Crystal record: IrRuRh3Pt2 (Cm)

IrRuRh3Pt2 was built from Ru2Rh3Pt2 (C2/m) by replacing 50% of the Ru by Ir in an ordered pattern.

The geometry is from r2SCAN (500 eV cutoff) under symmetry constraints. Values from the hybrid HSE06, the machine-learned potential PET-OMAD-S and the hybrid HSE12s follow a separate relaxation.

Computing times, on virtual CPUs of a shared AMD EPYC server
Method | k-points | One run
r2SCAN | 11×11×6 | 3.6 min on 1 CPU
r2SCAN+SOC | 11×11×6 | 2.5 min on 4 CPUs
HSE06 | 9×9×5 | 92 s on 6 CPUs
HSE12s | 9×9×5 | 2.4 min on 6 CPUs
PET-OMAD-S | n/a | under 1 s on 1 CPU
One run is the wall time to compute the 7-atom cell from scratch, at fixed geometry with those k-points, plus any analysis of its bands, orbitals and charges, which differs between methods.

HSE06 tends to make a metal's bands too wide and its moments too large, so a GGA is often nearer to measurement. HSE12s tends to make a metal's bands too wide and its moments too large, so a GGA is often nearer to measurement. HSE12s is a refit of the screened hybrid HSE06, with more exact exchange of half the range. The density of states is a broadened average over interpolated bands, and can be 20% or more from the value at the Fermi level itself.

Property | r2SCAN | HSE06 | PET-OMAD-S | HSE12s
Formation energy (eV/atom) | −0.005 | 0.000 | −0.008 | n/a
Volume per atom (Å³) | 14.18 | 13.95 | 13.94 | 13.85
Bulk modulus (GPa) | 300 | n/a | 309 | n/a
Density of states within 0.4 eV of E_F (states/eV per atom) | 1.23 | 0.88 | n/a | 0.86
Shear modulus (GPa) | 162 | n/a | 173 | n/a
Debye temperature from elasticity (K) | 427 | n/a | 441 | n/a

It has no band gap in r2SCAN, and the states at the Fermi level are mainly Rh d and Pt d. It has none in HSE06 or HSE12s either.

At 0 K, PBEsol in a DFT program finds no imaginary vibration at the zone centre. Its r2SCAN energy of mixing from Ru2Rh3Pt2 and Ir2Rh3Pt2 in the C2/m structure is −5 meV/atom.

data_IrRuRh3Pt2
_symmetry_space_group_name_H-M 'Cm'
_symmetry_Int_Tables_number 8
_cell_length_a 8.608
_cell_length_b 3.834
_cell_length_c 6.078
_cell_angle_alpha 90
_cell_angle_beta 98.17
_cell_angle_gamma 90
loop_
_atom_site_label
_atom_site_fract_x
_atom_site_fract_y
_atom_site_fract_z
Ir1 0.7172 0 0.1419
Ru1 0.2843 0 0.8581
Rh1 0.999 0 0.9964
Rh2 0.8529 0 0.5686
Rh3 0.1451 0 0.4337
Pt1 0.571 0 0.721
Pt2 0.4305 0 0.2804